Relaxed structures: B4N3P

One point defect at a time was put into B4N3P: B vacancy (next to 2 N); P-on-B antisite (next to 2 N); P vacancy. The perfect cell has 64 atoms. Its lattice was held, and the atoms relaxed.

B4N3P (Amm2), relaxed in r2SCAN+rVV10:
{"group": "Amm2", "cell": {"a": 2.726, "b": 5.518, "c": 7.788}, "sites": [["B", "2b", 0.5, 0, 0.5245], ["B", "2b", 0.5, 0, 0.9965], ["B", "4d", 0, 0.2293, 0.7399], ["N", "2a", 0, 0, 0.8721], ["N", "4e", 0.5, 0.245, 0.626], ["P", "2a", 0, 0, 0.3753]]}

A neutral B vacancy (next to 2 N) in B4N3P (Amm2), 64-atom cell, spin-polarized, relaxed in r2SCAN (doubtful: the result may have an error that comes from the set-up or the analysis):
{"group": "Cmm2", "cell": {"a": 10.914, "b": 11.05, "c": 7.795}, "sites": [["B", "2a", 0, 0, 0.0012], ["B", "2a", 0, 0, 0.4757], ["B", "2b", 0, 0.5, 0.0127], ["B", "4c", 0.25, 0.25, 0.5072], ["B", "4c", 0.25, 0.25, 0.9686], ["B", "4d", 0.2353, 0.5, 0.4742], ["B", "4d", 0.2475, 0.5, 0.0049], ["B", "4e", 0, 0.2475, 0.9731], ["B", "4e", 0, 0.25, 0.4965], ["B", "8f", 0.1203, 0.3832, 0.2667], ["B", "8f", 0.1221, 0.3657, 0.7578], ["B", "8f", 0.1262, 0.1127, 0.2612], ["B", "8f", 0.1265, 0.1353, 0.7577], ["N", "4d", 0.1215, 0.5, 0.1329], ["N", "4d", 0.1269, 0, 0.127], ["N", "4e", 0, 0.1187, 0.373], ["N", "4e", 0, 0.1261, 0.873], ["N", "4e", 0, 0.3606, 0.3748], ["N", "4e", 0, 0.3692, 0.8768], ["N", "8f", 0.1258, 0.2491, 0.6289], ["N", "8f", 0.2475, 0.3734, 0.8722], ["N", "8f", 0.2477, 0.3779, 0.3761], ["P", "4d", 0.0978, 0.5, 0.6163], ["P", "4d", 0.1325, 0, 0.6236], ["P", "8f", 0.1265, 0.2492, 0.1274]]}

A neutral B vacancy (next to 2 N) in B4N3P (Amm2), 64-atom cell, spin-polarized, relaxed in PBEsol (doubtful: the result may have an error that comes from the set-up or the analysis):
{"group": "Cmm2", "cell": {"a": 10.878, "b": 11.02, "c": 7.778}, "sites": [["B", "2a", 0, 0, 0.0016], ["B", "2a", 0, 0, 0.4753], ["B", "2b", 0, 0.5, 0.0108], ["B", "4c", 0.25, 0.25, 0.5065], ["B", "4c", 0.25, 0.25, 0.968], ["B", "4d", 0.2357, 0.5, 0.4732], ["B", "4d", 0.2477, 0.5, 0.0045], ["B", "4e", 0, 0.248, 0.9725], ["B", "4e", 0, 0.2497, 0.4974], ["B", "8f", 0.1206, 0.3841, 0.267], ["B", "8f", 0.1224, 0.3658, 0.7578], ["B", "8f", 0.1259, 0.1125, 0.2617], ["B", "8f", 0.1264, 0.1357, 0.7586], ["N", "4d", 0.1218, 0.5, 0.1329], ["N", "4d", 0.1266, 0, 0.127], ["N", "4e", 0, 0.1191, 0.3733], ["N", "4e", 0, 0.126, 0.8731], ["N", "4e", 0, 0.3613, 0.3754], ["N", "4e", 0, 0.3704, 0.8766], ["N", "8f", 0.1257, 0.2492, 0.629], ["N", "8f", 0.2476, 0.3739, 0.8722], ["N", "8f", 0.2481, 0.3775, 0.376], ["P", "4d", 0.0978, 0.5, 0.6146], ["P", "4d", 0.1325, 0, 0.624], ["P", "8f", 0.1264, 0.2494, 0.1277]]}

A neutral B vacancy (next to 2 N) in B4N3P (Amm2), 64-atom cell, spin-polarized, relaxed in r2SCAN+rVV10 (doubtful: the result may have an error that comes from the set-up or the analysis):
{"group": "Cmm2", "cell": {"a": 10.903, "b": 11.037, "c": 7.788}, "sites": [["B", "2a", 0, 0, 0.0013], ["B", "2a", 0, 0, 0.4757], ["B", "2b", 0, 0.5, 0.0123], ["B", "4c", 0.25, 0.25, 0.507], ["B", "4c", 0.25, 0.25, 0.9686], ["B", "4d", 0.2354, 0.5, 0.4741], ["B", "4d", 0.2476, 0.5, 0.0048], ["B", "4e", 0, 0.2475, 0.9731], ["B", "4e", 0, 0.2499, 0.4967], ["B", "8f", 0.1204, 0.3833, 0.2667], ["B", "8f", 0.1222, 0.3657, 0.7578], ["B", "8f", 0.1261, 0.1127, 0.2612], ["B", "8f", 0.1265, 0.1353, 0.7578], ["N", "4d", 0.1215, 0.5, 0.1328], ["N", "4d", 0.1268, 0, 0.127], ["N", "4e", 0, 0.1188, 0.3731], ["N", "4e", 0, 0.126, 0.8731], ["N", "4e", 0, 0.3609, 0.375], ["N", "4e", 0, 0.3694, 0.8768], ["N", "8f", 0.1258, 0.2492, 0.6289], ["N", "8f", 0.2475, 0.3735, 0.8722], ["N", "8f", 0.2478, 0.3778, 0.3761], ["P", "4d", 0.0978, 0.5, 0.616], ["P", "4d", 0.1325, 0, 0.6237], ["P", "8f", 0.1265, 0.2492, 0.1274]]}

A neutral P-on-B antisite (next to 2 N) in B4N3P (Amm2), 64-atom cell, relaxed in r2SCAN (doubtful: the result may have an error that comes from the set-up or the analysis):
{"group": "Cmm2", "cell": {"a": 10.914, "b": 11.05, "c": 7.795}, "sites": [["B", "2a", 0, 0, 0.0042], ["B", "2a", 0, 0, 0.4761], ["B", "2b", 0, 0.5, 0.0041], ["B", "4c", 0.25, 0.25, 0.507], ["B", "4c", 0.25, 0.25, 0.9727], ["B", "4d", 0.2483, 0, 0.478], ["B", "4d", 0.2486, 0.5, 0.0013], ["B", "4e", 0, 0.2377, 0.5026], ["B", "4e", 0, 0.25, 0.9779], ["B", "8f", 0.1228, 0.3629, 0.759], ["B", "8f", 0.1248, 0.1134, 0.2603], ["B", "8f", 0.1258, 0.1349, 0.762], ["B", "8f", 0.1286, 0.3828, 0.2611], ["N", "4d", 0.125, 0.5, 0.1253], ["N", "4d", 0.1257, 0, 0.1276], ["N", "4e", 0, 0.1175, 0.375], ["N", "4e", 0, 0.1274, 0.8767], ["N", "4e", 0, 0.3444, 0.3797], ["N", "4e", 0, 0.3711, 0.8735], ["N", "8f", 0.1257, 0.2471, 0.6306], ["N", "8f", 0.2486, 0.3734, 0.8728], ["N", "8f", 0.2493, 0.1219, 0.3761], ["P", "2b", 0, 0.5, 0.4322], ["P", "4d", 0.1239, 0, 0.6274], ["P", "4d", 0.1255, 0.5, 0.6247], ["P", "8f", 0.1267, 0.2488, 0.1244]]}

A neutral P-on-B antisite (next to 2 N) in B4N3P (Amm2), 64-atom cell, relaxed in PBEsol (doubtful: the result may have an error that comes from the set-up or the analysis):
{"group": "Cmm2", "cell": {"a": 10.878, "b": 11.02, "c": 7.778}, "sites": [["B", "2a", 0, 0, 0.0041], ["B", "2a", 0, 0, 0.4752], ["B", "2b", 0, 0.5, 0.0035], ["B", "4c", 0.25, 0.25, 0.5063], ["B", "4c", 0.25, 0.25, 0.9712], ["B", "4d", 0.2486, 0, 0.4774], ["B", "4d", 0.2486, 0.5, 0.0009], ["B", "4e", 0, 0.2372, 0.503], ["B", "4e", 0, 0.2499, 0.9775], ["B", "8f", 0.1228, 0.3625, 0.7595], ["B", "8f", 0.125, 0.113, 0.2609], ["B", "8f", 0.1257, 0.1353, 0.7626], ["B", "8f", 0.128, 0.3834, 0.2616], ["N", "4d", 0.1248, 0.5, 0.1252], ["N", "4d", 0.1258, 0, 0.1275], ["N", "4e", 0, 0.1177, 0.3748], ["N", "4e", 0, 0.1272, 0.877], ["N", "4e", 0, 0.3438, 0.378], ["N", "4e", 0, 0.3713, 0.8739], ["N", "8f", 0.1255, 0.2471, 0.6303], ["N", "8f", 0.2485, 0.3737, 0.8725], ["N", "8f", 0.2495, 0.1221, 0.3765], ["P", "2b", 0, 0.5, 0.4305], ["P", "4d", 0.1238, 0, 0.6278], ["P", "4d", 0.1252, 0.5, 0.6255], ["P", "8f", 0.127, 0.2488, 0.1248]]}

A neutral P-on-B antisite (next to 2 N) in B4N3P (Amm2), 64-atom cell, relaxed in r2SCAN+rVV10 (doubtful: the result may have an error that comes from the set-up or the analysis):
{"group": "Cmm2", "cell": {"a": 10.903, "b": 11.037, "c": 7.788}, "sites": [["B", "2a", 0, 0, 0.0042], ["B", "2a", 0, 0, 0.4761], ["B", "2b", 0, 0.5, 0.0039], ["B", "4c", 0.25, 0.25, 0.5069], ["B", "4c", 0.25, 0.25, 0.9725], ["B", "4d", 0.2483, 0, 0.478], ["B", "4d", 0.2486, 0.5, 0.0011], ["B", "4e", 0, 0.2376, 0.5027], ["B", "4e", 0, 0.25, 0.9779], ["B", "8f", 0.1228, 0.3629, 0.759], ["B", "8f", 0.1248, 0.1134, 0.2604], ["B", "8f", 0.1258, 0.1349, 0.7621], ["B", "8f", 0.1285, 0.3829, 0.2611], ["N", "4d", 0.125, 0.5, 0.1252], ["N", "4d", 0.1257, 0, 0.1276], ["N", "4e", 0, 0.1175, 0.375], ["N", "4e", 0, 0.1273, 0.8768], ["N", "4e", 0, 0.3443, 0.3796], ["N", "4e", 0, 0.3712, 0.8736], ["N", "8f", 0.1257, 0.2471, 0.6306], ["N", "8f", 0.2486, 0.3735, 0.8727], ["N", "8f", 0.2493, 0.122, 0.3762], ["P", "2b", 0, 0.5, 0.4319], ["P", "4d", 0.1239, 0, 0.6274], ["P", "4d", 0.1255, 0.5, 0.6247], ["P", "8f", 0.1267, 0.2488, 0.1244]]}

A neutral P vacancy in B4N3P (Amm2), 64-atom cell, spin-polarized, relaxed in r2SCAN:
{"group": "Cmm2", "cell": {"a": 10.914, "b": 11.05, "c": 7.795}, "sites": [["B", "4d", 0.0856, 0, 0.4832], ["B", "4d", 0.1236, 0, 0.0046], ["B", "4d", 0.1259, 0.5, 0.0023], ["B", "4d", 0.1334, 0.5, 0.4778], ["B", "4e", 0, 0.1172, 0.2584], ["B", "4e", 0, 0.1342, 0.768], ["B", "4e", 0, 0.3644, 0.76], ["B", "4e", 0, 0.3865, 0.2608], ["B", "8f", 0.1243, 0.2475, 0.5029], ["B", "8f", 0.1252, 0.2517, 0.9741], ["B", "8f", 0.248, 0.1139, 0.2623], ["B", "8f", 0.2482, 0.134, 0.7568], ["N", "2a", 0, 0, 0.1277], ["N", "2b", 0, 0.5, 0.1267], ["N", "4c", 0.25, 0.25, 0.6274], ["N", "4d", 0.2485, 0, 0.1284], ["N", "4e", 0, 0.243, 0.6284], ["N", "8f", 0.1205, 0.1234, 0.3759], ["N", "8f", 0.1225, 0.1258, 0.8727], ["N", "8f", 0.1259, 0.3782, 0.3747], ["N", "8f", 0.1264, 0.3734, 0.8712], ["P", "2b", 0, 0.5, 0.6227], ["P", "4c", 0.25, 0.25, 0.1254], ["P", "4d", 0.2297, 0, 0.6199], ["P", "4e", 0, 0.2521, 0.1228]]}

A neutral P vacancy in B4N3P (Amm2), 64-atom cell, spin-polarized, relaxed in PBEsol:
{"group": "Cmm2", "cell": {"a": 10.878, "b": 11.02, "c": 7.778}, "sites": [["B", "4d", 0.0853, 0, 0.4835], ["B", "4d", 0.1238, 0, 0.004], ["B", "4d", 0.1258, 0.5, 0.0022], ["B", "4d", 0.1334, 0.5, 0.4771], ["B", "4e", 0, 0.1164, 0.2589], ["B", "4e", 0, 0.1345, 0.7669], ["B", "4e", 0, 0.3638, 0.7603], ["B", "4e", 0, 0.3867, 0.2613], ["B", "8f", 0.1244, 0.2478, 0.5026], ["B", "8f", 0.1252, 0.2513, 0.9729], ["B", "8f", 0.248, 0.1134, 0.2631], ["B", "8f", 0.2484, 0.1343, 0.7573], ["N", "2a", 0, 0, 0.1278], ["N", "2b", 0, 0.5, 0.1268], ["N", "4c", 0.25, 0.25, 0.6274], ["N", "4d", 0.2487, 0, 0.1285], ["N", "4e", 0, 0.2432, 0.6281], ["N", "8f", 0.1207, 0.1234, 0.3765], ["N", "8f", 0.1227, 0.1252, 0.8723], ["N", "8f", 0.1258, 0.3778, 0.3749], ["N", "8f", 0.1264, 0.3735, 0.8712], ["P", "2b", 0, 0.5, 0.6231], ["P", "4c", 0.25, 0.25, 0.1259], ["P", "4d", 0.2298, 0, 0.6198], ["P", "4e", 0, 0.2518, 0.1231]]}

A neutral P vacancy in B4N3P (Amm2), 64-atom cell, spin-polarized, relaxed in r2SCAN+rVV10:
{"group": "Cmm2", "cell": {"a": 10.903, "b": 11.037, "c": 7.788}, "sites": [["B", "4d", 0.0855, 0, 0.4834], ["B", "4d", 0.1237, 0, 0.0045], ["B", "4d", 0.1259, 0.5, 0.0022], ["B", "4d", 0.1334, 0.5, 0.4777], ["B", "4e", 0, 0.1171, 0.2583], ["B", "4e", 0, 0.1337, 0.7678], ["B", "4e", 0, 0.3643, 0.76], ["B", "4e", 0, 0.3865, 0.2609], ["B", "8f", 0.1243, 0.2475, 0.5028], ["B", "8f", 0.1252, 0.2516, 0.974], ["B", "8f", 0.248, 0.1138, 0.2624], ["B", "8f", 0.2482, 0.134, 0.7569], ["N", "2a", 0, 0, 0.1277], ["N", "2b", 0, 0.5, 0.1267], ["N", "4c", 0.25, 0.25, 0.6275], ["N", "4d", 0.2486, 0, 0.1284], ["N", "4e", 0, 0.2429, 0.6284], ["N", "8f", 0.1206, 0.1234, 0.376], ["N", "8f", 0.1226, 0.1256, 0.8728], ["N", "8f", 0.1259, 0.378, 0.3748], ["N", "8f", 0.1264, 0.3734, 0.8712], ["P", "2b", 0, 0.5, 0.6228], ["P", "4c", 0.25, 0.25, 0.1254], ["P", "4d", 0.2297, 0, 0.6199], ["P", "4e", 0, 0.2521, 0.1228]]}
